Cubic Zn3SnTe4 from first principles

Zn3SnTe4 was derived from SnTe (Fm-3m) by replacing 75% of the Sn by Zn in an ordered pattern.

Method
Structure relaxed by PBEsol in the program VASP. Relaxed separately: the machine-learned potential PET-MAD-S 1.6.

Computing times, on virtual CPUs of a shared server
Method | k-points | One run
PBEsol (VASP) | 6×6×6 | 2.5 min on 1 CPU
PET-MAD-S 1.6 | n/a | under 1 s on 1 CPU
One run is the wall time to compute the 8-atom cell from scratch, at fixed geometry with those k-points, plus any analysis of its bands, orbitals and charges, which differs between methods.

A machine-learned potential finds that this structure, once disturbed, distorts and gains at least 125 meV per atom. In a related crystal, the density of states within 0.4 eV of E_F still moved on a denser k-mesh. The density of states is a broadened average over interpolated bands, and can be 20% or more from the value at the Fermi level itself.

Structure
{"space_group": "Pm-3m (No. 221)", "abc_angstrom": [5.833, 5.833, 5.833], "angles": [90, 90, 90], "sites": [["Zn", "3d", 0, 0, 0.5], ["Sn", "1b", 0.5, 0.5, 0.5], ["Te", "3c", 0, 0.5, 0.5], ["Te", "1a", 0, 0, 0]]}

Properties
Formation energy (eV/atom): PBEsol gives −0.164, PET-MAD-S 1.6 gives −0.231
Volume per atom (Å³): PBEsol gives 24.81, PET-MAD-S 1.6 gives 25.68
Bulk modulus (GPa): PBEsol gives 59, PET-MAD-S 1.6 gives 55
Density of states within 0.4 eV of E_F (states/eV per atom): PBEsol gives 0.26
Shear modulus (GPa): PBEsol gives 30, PET-MAD-S 1.6 gives 32
Debye temperature from elasticity (K): PBEsol gives 236, PET-MAD-S 1.6 gives 247

It has no band gap in PBEsol.

Stability
At 0 K, PET-MAD-S 1.6 finds it unstable, with imaginary vibration at the zone centre (down to 46i cm⁻¹).